Magnetic moments of Rb4MnCo3F12 (Cmmm)

The starting structure is that of K4MgCu3F12 (Cmmm), with Cu replaced by Co, Mg replaced by Mn, and K replaced by Rb.

VASP relaxed the atoms and the lattice in PBE+U, with PBE PAW potentials (F, Mn_pv, Co, Rb_sv), a 520 eV cutoff, Gaussian smearing of 0.05 eV, U = 3.9 eV on Mn d, U = 3.32 eV on Co d and 3×3×6 k-points along the computed cell's own vectors. r2SCAN was run once at that geometry, with no U, from the same starting spins. The spins are collinear and spin–orbit coupling is left out, so no moment has an orbital part. An atom's moment is the part within a sphere round it, so the atoms' moments needn't add up to the cell's. In a test, such moments on V to Ni lay typically 0.2 to 0.4 μB from measured ordered moments. In a test, a search of spin orders like the one below ended with antiparallel spins for three in four known antiferromagnets, and with parallel ones for seven in eight ferromagnets.

Computing times, on virtual CPUs of a shared server
Method | k-points | Work | Runs | Total CPU time
PBE+U (VASP) | 3×3×6 | 1 cell of 20 atoms, relaxed | 8 | 6.5 h
r2SCAN (VASP) | 3×3×6 | 1 cell of 20 atoms, fixed geometry | 1 | 2.9 h
A total includes any relaxation, mostly from another method's geometry, and further runs for band edges, spin states, other properties or references, whose cells and meshes can differ.

The PBE+U formation energy is against the pure elements, each relaxed by the same method but with no U on Mn or Co. It includes the fitted corrections of Wang et al. (2021) that the Materials Project uses: −0.462 eV for each F, −1.668 eV for each Mn and −1.638 eV for each Co. In a test on known compounds, such values lay typically 0.05 eV per atom from measured enthalpies, and over 0.18 in one case of ten. It doesn't show whether the crystal is stable against other compounds.

Property | Method and value
Net spin moment of the 20-atom cell | PBE+U gives 2.00 μB, r2SCAN gives 1.99 μB
Formation energy | PBE+U gives −2.720 eV/atom
Volume | PBE+U gives 14.92 Å³ per atom

In PBE+U the state given has antiparallel spins that don't cancel, and a gap at the computed k-points. Its spins started with sizes of 5 μB on Mn and 4 μB on Co. The crystal was first relaxed from a start with parallel spins, and two other patterns of signs were then tried at that geometry. The lower lay 13 meV per atom of Co or Mn below the first state, so it was relaxed in its turn and is the one given. The first had parallel spins, with a net moment of 14.00 μB for this cell. An order that wasn't tried may lie lower. The relaxation kept the symmetry of the atoms and their starting spins. Any distortions of under 0.02 Å were then averaged out.

The crystal is orthorhombic (Cmmm). Its 20-atom cell in extended XYZ format, in Å:
20
Lattice="4.2493 -8.3264 0 4.2493 8.3264 0 0 0 4.2174" pbc="T T T"
F 2.19 0 0
F 2.125 4.163 0
F 6.309 0 0
F 2.125 -4.163 0
F 4.249 -2.091 0
F 4.249 2.091 0
F 4.249 6.173 0
F 4.249 -6.173 0
F 4.249 0 2.109
F 4.249 4.146 2.109
F 0 0 2.109
F 4.249 -4.146 2.109
Mn 0 0 0
Co 4.249 -4.146 0
Co 4.249 0 0
Co 4.249 4.146 0
Rb 6.344 -2.114 2.109
Rb 6.344 2.114 2.109
Rb 2.155 -2.114 2.109
Rb 2.155 2.114 2.109

Spin moments in μB, in the same order of atoms:
PBE+U: −0.01 0.00 −0.01 0.00 0.00 −0.06 −0.02 0.05 −0.03 −0.05 0.04 0.05 4.67 2.78 −2.78 −2.78 0.00 0.00 0.00 0.00
r2SCAN: −0.01 0.00 −0.01 0.00 0.00 −0.07 −0.02 0.06 −0.04 −0.06 0.05 0.06 4.61 2.73 −2.75 −2.74 0.00 0.00 0.00 0.00